Relaxed structures: HgZnSe2

In HgZnSe2, one Se atom in 16 was replaced by Cl, As or Br. All runs used one cell of 32 atoms, in which the atoms and the lattice relaxed.

Cl substituting for Se in HgZnSe2 (P-4m2), 1 in 16, relaxed in r2SCAN:
{"group": "Fmm2", "cell": {"a": 16.648, "b": 16.706, "c": 12.13}, "sites": [["Cl", "4a", 0, 0, 0.2759], ["Hg", "8d", 0.1252, 0, 0.6285], ["Hg", "8d", 0.146, 0, 0.1067], ["Hg", "16e", 0.1238, 0.248, 0.6258], ["Se", "4a", 0, 0, 0.765], ["Se", "8b", 0.25, 0.25, 0.2617], ["Se", "8c", 0, 0.2477, 0.2652], ["Se", "8d", 0.2486, 0, 0.2681], ["Se", "16e", 0.1247, 0.128, 0.9847], ["Se", "16e", 0.1252, 0.1236, 0.4874], ["Zn", "8c", 0, 0.1256, 0.8731], ["Zn", "8c", 0, 0.1261, 0.3814], ["Zn", "16e", 0.2491, 0.1278, 0.3747]]}

Cl substituting for Se in HgZnSe2 (P-4m2), 1 in 16, relaxed in PBEsol:
{"group": "Fmm2", "cell": {"a": 16.556, "b": 16.621, "c": 11.999}, "sites": [["Cl", "4a", 0, 0, 0.2737], ["Hg", "8d", 0.1258, 0, 0.6285], ["Hg", "8d", 0.1452, 0, 0.1071], ["Hg", "16e", 0.1237, 0.248, 0.6258], ["Se", "4a", 0, 0, 0.764], ["Se", "8b", 0.25, 0.25, 0.2611], ["Se", "8c", 0, 0.2478, 0.2649], ["Se", "8d", 0.2487, 0, 0.2682], ["Se", "16e", 0.1246, 0.1281, 0.9853], ["Se", "16e", 0.1252, 0.1235, 0.4878], ["Zn", "8c", 0, 0.1254, 0.873], ["Zn", "8c", 0, 0.1254, 0.3807], ["Zn", "16e", 0.2492, 0.1278, 0.3749]]}

As substituting for Se in HgZnSe2 (P-4m2), 1 in 16, relaxed in r2SCAN:
{"group": "Fmm2", "cell": {"a": 16.585, "b": 16.587, "c": 12.021}, "sites": [["As", "4a", 0, 0, 0.9751], ["Hg", "8c", 0, 0.1113, 0.1189], ["Hg", "8c", 0, 0.1262, 0.6267], ["Hg", "16e", 0.2467, 0.1259, 0.1258], ["Se", "4a", 0, 0, 0.4889], ["Se", "8b", 0.25, 0.25, 0.4858], ["Se", "8c", 0, 0.2484, 0.9897], ["Se", "8d", 0.2494, 0, 0.4879], ["Se", "16e", 0.1227, 0.1252, 0.2647], ["Se", "16e", 0.1266, 0.1256, 0.7624], ["Zn", "8d", 0.1247, 0, 0.3762], ["Zn", "8d", 0.1264, 0, 0.8749], ["Zn", "16e", 0.1234, 0.2497, 0.8761]]}

As substituting for Se in HgZnSe2 (P-4m2), 1 in 16, relaxed in PBEsol:
{"group": "Fmm2", "cell": {"a": 16.492, "b": 16.492, "c": 11.909}, "sites": [["As", "4a", 0, 0, 0.274], ["Hg", "8d", 0.1128, 0, 0.1311], ["Hg", "8d", 0.1259, 0, 0.6233], ["Hg", "16e", 0.1258, 0.2471, 0.1243], ["Se", "4a", 0, 0, 0.7609], ["Se", "8b", 0.25, 0.25, 0.2638], ["Se", "8c", 0, 0.2494, 0.7617], ["Se", "8d", 0.2485, 0, 0.2598], ["Se", "16e", 0.1252, 0.1228, 0.9859], ["Se", "16e", 0.1256, 0.1265, 0.4878], ["Zn", "8c", 0, 0.1247, 0.874], ["Zn", "8c", 0, 0.1264, 0.3749], ["Zn", "16e", 0.2498, 0.1235, 0.3739]]}

Br substituting for Se in HgZnSe2 (P-4m2), 1 in 16, relaxed in r2SCAN:
{"group": "Fmm2", "cell": {"a": 16.678, "b": 16.778, "c": 12.123}, "sites": [["Br", "4a", 0, 0, 0.267], ["Hg", "8d", 0.1241, 0, 0.6272], ["Hg", "8d", 0.147, 0, 0.1067], ["Hg", "16e", 0.1247, 0.2487, 0.626], ["Se", "4a", 0, 0, 0.7654], ["Se", "8b", 0.25, 0.25, 0.2628], ["Se", "8c", 0, 0.2497, 0.7646], ["Se", "8d", 0.2499, 0, 0.7679], ["Se", "16e", 0.125, 0.1277, 0.9851], ["Se", "16e", 0.1255, 0.1242, 0.4878], ["Zn", "8c", 0, 0.1246, 0.8741], ["Zn", "8c", 0, 0.1319, 0.3838], ["Zn", "16e", 0.2493, 0.1274, 0.3745]]}

Br substituting for Se in HgZnSe2 (P-4m2), 1 in 16, relaxed in PBEsol:
{"group": "Fmm2", "cell": {"a": 16.585, "b": 16.686, "c": 11.991}, "sites": [["Br", "4a", 0, 0, 0.2655], ["Hg", "8d", 0.1247, 0, 0.6275], ["Hg", "8d", 0.1447, 0, 0.1079], ["Hg", "16e", 0.1247, 0.2485, 0.6258], ["Se", "4a", 0, 0, 0.7645], ["Se", "8b", 0.25, 0.25, 0.2623], ["Se", "8c", 0, 0.2496, 0.7639], ["Se", "8d", 0.2499, 0, 0.2676], ["Se", "16e", 0.1249, 0.1278, 0.9857], ["Se", "16e", 0.1255, 0.124, 0.4882], ["Zn", "8c", 0, 0.1245, 0.8739], ["Zn", "8c", 0, 0.1316, 0.3833], ["Zn", "16e", 0.2495, 0.1272, 0.3746]]}
